Computed properties of VCoSn (F-43m)

VCoSn was modelled from NbCoSn (F-43m) by replacing Nb by V.

The geometry is from PBEsol (VASP, 500 eV cutoff) under symmetry constraints. Single-point runs followed with SCAN (GPAW). Values from the machine-learned potential PET-OMat-S and LDA (Quantum ESPRESSO) follow a separate relaxation.

Computing times, on virtual CPUs of a shared Intel Xeon server
Method | k-points | One run
PBEsol (VASP) | 8×8×8 | not given
LDA (Quantum ESPRESSO) | 8×8×8 | 76 s on 1 CPU
SCAN (GPAW) | 8×8×8 | not given
PET-OMat-S | n/a | under 1 s on 1 CPU
One run is the wall time to compute the 3-atom cell from scratch, at fixed geometry with those k-points, plus any analysis of its bands, orbitals and charges, which differs between methods.

The properties listed below are for a state with no moment on Co.

Cubic, F-43m (No. 216), with a = 5.731 Å
Co 4c (1/4, 1/4, 1/4)
V 4b (0, 0, 1/2)
Sn 4a (0, 0, 0)

At 0 K, PBEsol finds no imaginary vibration at the zone centre.

Property | PBEsol | PET-OMat-S | SCAN | LDA
Band gap (eV) | 0.65 | n/a | 1.00 | 0.65
Formation energy (eV/atom) | −0.195 | −0.130 | n/a | −0.205
Volume per atom (Å³) | 15.68 | 16.29 | n/a | 15.25
Bulk modulus (GPa) | 166 | 138 | n/a | n/a
Harmonic-mean electron mass (m_e) | 0.403 | n/a | n/a | 0.381
Shear modulus (GPa) | 61 | 46 | n/a | n/a
Debye temperature from elasticity (K) | 366 | 320 | n/a | n/a
Highest TO phonon at Γ (cm⁻¹) | 268 | 251 | n/a | n/a

In PBEsol the gap is indirect; the valence edge is mainly Co d and V d; the conduction edge is mainly V d.